Lu2Ni3B6 (Cmmm)

The starting structure is Materials Project mp-8771.

Method
VASP relaxed the atoms and the lattice in PBE, with PBE PAW potentials (B, Ni_pv, Lu_3), a 520 eV cutoff, Gaussian smearing of 0.1 eV and 5×5×8 k-points along the computed cell's own vectors. The spins are collinear and spin–orbit coupling is left out, so no moment has an orbital part. An atom's moment is the part within a sphere round it, so the atoms' moments needn't add up to the cell's.

Computing times, on virtual CPUs of a shared Intel Xeon server
Method | k-points | Work | Runs | Total CPU time
PBE (VASP) | 5×5×8 | 1 cell of 11 atoms, relaxed | 6 | 3.2 h
A total includes any relaxation, mostly from another method's geometry, and further runs for band edges, spin states, other properties or references, whose cells and meshes can differ.

The PBE formation energy is against the pure elements, each relaxed by the same method, and has no fitted corrections. In a test on known compounds, such values lay typically 0.05 eV per atom from measured enthalpies, and over 0.18 in one case of ten. It doesn't show whether the crystal is stable against other compounds.

Results
Net spin moment of the 11-atom cell: PBE gives 0.00 μB
Formation energy: PBE gives −0.599 eV/atom
Volume: PBE gives 10.16 Å³ per atom

In PBE the state given has no atom with a moment of 0.1 μB or more, and no gap or one of under 0.1 eV. Its spins started with sizes of 1.5 μB on Ni. The crystal was first relaxed from a start with parallel spins, and two other patterns of signs were then tried at that geometry. Both ended with much the same moments as the first. An order that wasn't tried may lie lower. The relaxation kept the symmetry of the atoms and their starting spins. Any distortions of under 0.02 Å were then averaged out.

Structure
The crystal is orthorhombic, Cmmm (No. 65), with a = 7.624 Å, b = 8.565 Å, c = 3.424 Å. These and the sites are of the conventional cell, and the computed one has 11 atoms.

Element | Site | Position | Spin moment in PBE (μB)
B | 4h | 0.3878, 0, 1/2 | 0.00
B | 8q | 0.2339, 0.1507, 1/2 | 0.00
Ni | 4g | 0.2278, 0, 0 | 0.00
Ni | 2d | 0, 0, 1/2 | 0.00
Lu | 4i | 0, 0.2759, 0 | 0.00

Experiment
The measured lattice constant a is 7.63 Å (Crystallography Open Database entry 1511621, 1987), while PBE gives 7.624 Å. The measured lattice constant b is 8.625 Å (Crystallography Open Database entry 1511621, 1987), while PBE gives 8.565 Å. The measured lattice constant c is 3.439 Å (Crystallography Open Database entry 1511621, 1987), while PBE gives 3.424 Å.